Ru2NiGeSi2 (P4/mmm)

The starting structure is that of RuSi (Pm-3m), with 1/3 of the Si replaced by Ge and 1/3 of the Ru replaced by Ni in one ordered arrangement.

The geometry is from r2SCAN (VASP, 500 eV cutoff) under symmetry constraints. Values from PBEsol (GPAW) and the machine-learned potential MACE-MPA-0 follow a separate relaxation.

Computing times, on virtual CPUs of a shared Intel Xeon server
Method | k-points | One run
r2SCAN (VASP) | 14×14×5 | not given
PBEsol (GPAW) | 14×14×5 | 2.4 min on 2 CPUs
MACE-MPA-0 | n/a | under 1 s on 1 CPU
One run is the wall time to compute the 6-atom cell from scratch, at fixed geometry with those k-points, plus any analysis of its bands, orbitals and charges, which differs between methods.

The properties listed below are for a state with no moment on Ni. The density of states is a broadened average over interpolated bands, and can be 20% or more from the value at the Fermi level itself.

Property | r2SCAN | PBEsol | MACE-MPA-0
Formation energy (eV/atom) | −0.364 | −0.453 | −0.409
Volume per atom (Å³) | 12.38 | 12.35 | 12.52
Bulk modulus (GPa) | n/a | 233 | 233
Density of states at E_F (states/eV per atom) | 0.32 | 0.35 | n/a
Shear modulus (GPa) | n/a | 84 | 62
Debye temperature from elasticity (K) | n/a | 447 | 388
Highest phonon at Γ (cm⁻¹) | n/a | 416 | 319

It has no band gap in r2SCAN, and the states at the Fermi level are mainly Ru d and Ni d.

At 0 K, PBEsol finds no imaginary vibration at the zone centre.

The crystal is tetragonal (P4/mmm). Its primitive cell in extended XYZ format, in Å:
6
Lattice="2.9638 0 0 0 2.9638 0 0 0 8.4558" pbc="T T T"
Si 1.482 1.482 7.186
Si 1.482 1.482 1.27
Ni 0 0 0
Ge 1.482 1.482 4.228
Ru 0 0 5.785
Ru 0 0 2.671